Relaxed structures: SnSi5C6

In SnSi5C6, one Sn atom in 4 was replaced by Al or Sb. All runs used one cell of 48 atoms, in which the atoms and the lattice relaxed.

Sb substituting for Sn in SnSi5C6 (P3m1), 1 in 4, relaxed in PBEsol:
{"group": "P3m1", "cell": {"a": 6.314, "c": 15.556}, "sites": [["C", "1a", 0, 0, 0.3776], ["C", "1a", 0, 0, 0.8608], ["C", "1b", "1/3", "2/3", 0.216], ["C", "1b", "1/3", "2/3", 0.5393], ["C", "1c", "2/3", "1/3", 0.0595], ["C", "1c", "2/3", "1/3", 0.6988], ["C", "3d", 0.0002, 0.5001, 0.3775], ["C", "3d", 0.1661, 0.3321, 0.6995], ["C", "3d", 0.1662, 0.3324, 0.0591], ["C", "3d", 0.3332, 0.1666, 0.5388], ["C", "3d", 0.3334, 0.1667, 0.217], ["C", "3d", 0.5001, 0.0003, 0.858], ["Sb", "1a", 0, 0, 0.0013], ["Si", "1a", 0, 0, 0.4996], ["Si", "1b", "1/3", "2/3", 0.3387], ["Si", "1b", "1/3", "2/3", 0.6605], ["Si", "1c", "2/3", "1/3", 0.1783], ["Si", "1c", "2/3", "1/3", 0.8191], ["Si", "3d", 0.0001, 0.5, 0.4997], ["Si", "3d", 0.1662, 0.3325, 0.1795], ["Si", "3d", 0.1677, 0.3354, 0.8199], ["Si", "3d", 0.3332, 0.1666, 0.339], ["Si", "3d", 0.3334, 0.1667, 0.6599], ["Sn", "3d", 0.5011, 0.0023, 0.9973]]}
